Computed properties of Li4TaNb3O12 (R3)

Li4TaNb3O12 was derived from LiTaO3 (R3c) by replacing 75% of the Ta by Nb in an ordered pattern.

Quantum ESPRESSO relaxed the cell in PBEsol, with GBRV 1.5 ultrasoft PBEsol pseudopotentials, cutoffs of 50 Ry for the orbitals and 400 Ry for the density, and Gaussian smearing of 0.02 eV. A copy was also relaxed with the machine-learned potential MACE-MPA-0.

Computing times, on virtual CPUs of a shared server
Method | k-points | One run
PBEsol (Quantum ESPRESSO) | 5×5×5 | 3.7 min on 8 CPUs
MACE-MPA-0 | n/a | under 1 s on 1 CPU
One run is the wall time to compute the 20-atom cell from scratch, at fixed geometry with those k-points, plus any analysis of its bands, orbitals and charges, which differs between methods.

Band gap (eV): PBEsol gives 3.47
Formation energy (eV/atom): PBEsol gives −2.681, MACE-MPA-0 gives −2.704
Volume per atom (Å³): PBEsol gives 10.49, MACE-MPA-0 gives 11.07
Bulk modulus (GPa): MACE-MPA-0 gives 100

In PBEsol the gap is nearly direct in this ordered cell; the valence edge is mainly O p; the conduction edge is mainly Nb d.

The measured lattice constant a is 5.145 Å (Huband et al., 2017; on samples of about this composition whose sites are disordered), while PBEsol gives 5.132 Å for the parent's cell size. The measured lattice constant c is 13.841 Å (Huband et al., 2017; on samples of about this composition whose sites are disordered), while PBEsol gives 13.802 Å for the parent's cell size. The measured band gap is 4.1 eV (Klenen et al., 2024; on samples of about this composition whose sites are disordered), while PBEsol gives 3.47 eV.

At 0 K, MACE-MPA-0 finds no imaginary vibration in a supercell of 80 atoms.

data_Li4TaNb3O12
_symmetry_space_group_name_H-M 'R3'
_symmetry_Int_Tables_number 146
_cell_length_a 5.132
_cell_length_b 5.132
_cell_length_c 27.605
_cell_angle_alpha 90
_cell_angle_beta 90
_cell_angle_gamma 120
loop_
_atom_site_label
_atom_site_fract_x
_atom_site_fract_y
_atom_site_fract_z
Li1 0 0 0.1413
Li2 0 0 0.6421
Li3 0 0 0.3918
Li4 0 0 0.8934
O1 0.345 0.0462 0.2837
O2 0.0106 0.38 0.1171
O3 0.286 0.3223 0.2004
O4 0.3437 0.2973 0.0338
Nb1 0 0 0.5008
Nb2 0 0 0.0009
Ta1 0 0 0.2505
Nb3 0 0 0.7509